Orthorhombic AgV5O8 from first principles

The starting structure is that of LiGa5O8 (Pmna), with Ga replaced by V, and Li replaced by Ag.

Method
VASP relaxed the atoms and the lattice in PBE+U, with PBE PAW potentials (O, V_pv, Ag), a 520 eV cutoff, Gaussian smearing of 0.05 eV, U = 3.25 eV on V d and 4×4×3 k-points along the computed cell's own vectors. r2SCAN was run once at that geometry, with no U, from the same starting spins. The spins are collinear and spin–orbit coupling is left out, so no moment has an orbital part. An atom's moment is the part within a sphere round it, so the atoms' moments needn't add up to the cell's. In a test, such moments on V to Ni lay typically 0.2 to 0.4 μB from measured ordered moments. In a test, a search of spin orders like the one below ended with antiparallel spins for three in four known antiferromagnets, and with parallel ones for seven in eight ferromagnets.

Computing times, on virtual CPUs of a shared server
Method | k-points | Work | Runs | Total CPU time
PBE+U (VASP) | 4×4×3 | 1 cell of 28 atoms, relaxed | 6 | 7.5 h
r2SCAN (VASP) | 4×4×3 | 1 cell of 28 atoms, fixed geometry | 1 | 1.7 h
A total includes any relaxation, mostly from another method's geometry, and further runs for band edges, spin states, other properties or references, whose cells and meshes can differ.

The PBE+U formation energy is against the pure elements, each relaxed by the same method but with no U on V. It includes the fitted corrections of Wang et al. (2021) that the Materials Project uses: −0.687 eV for each O and −1.700 eV for each V. In a test on known compounds, such values lay typically 0.05 eV per atom from measured enthalpies, and over 0.18 in one case of ten. It doesn't show whether the crystal is stable against other compounds.

Results
Net spin moment of the 28-atom cell: PBE+U gives 20.00 μB, r2SCAN gives 20.00 μB
Formation energy: PBE+U gives −2.173 eV/atom
Volume: PBE+U gives 11.86 Å³ per atom

In PBE+U the state given has parallel spins, and a gap at the computed k-points. Its spins started with sizes of 3 μB on V. The crystal was first relaxed from a start with parallel spins, and two other patterns of signs were then tried at that geometry. The first state is the one given. The nearest other had antiparallel spins that don't cancel, with a net moment of 4.00 μB for this cell, and lay 309 meV per atom of V above it. An order that wasn't tried may lie lower. The relaxation kept the symmetry of the atoms and their starting spins. Any distortions of under 0.02 Å were then averaged out.

Structure
The crystal is orthorhombic, Pmna (No. 53), with a = 6.231 Å, b = 6.221 Å, c = 8.565 Å. These and the sites are of the conventional cell, and the computed one has 28 atoms.

Element | Site | Position | Spin moment in PBE+U (μB) | Spin moment in r2SCAN (μB)
O | 4h | 0, 0.0178, 0.2618 | −0.03 | −0.03
O | 8i | 0.2501, 0.2142, 0.0167 | −0.04 | −0.06
O | 4h | 0, 0.4786, 0.2158 | −0.02 | −0.02
V | 4h | 0, 0.7601, 0.1168 | 1.95 | 1.89
V | 2b | 0, 0, 1/2 | 1.91 | 1.88
V | 4g | 1/4, 0.2574, 1/4 | 1.95 | 1.97
Ag | 2c | 0, 1/2, 1/2 | 0.00 | 0.00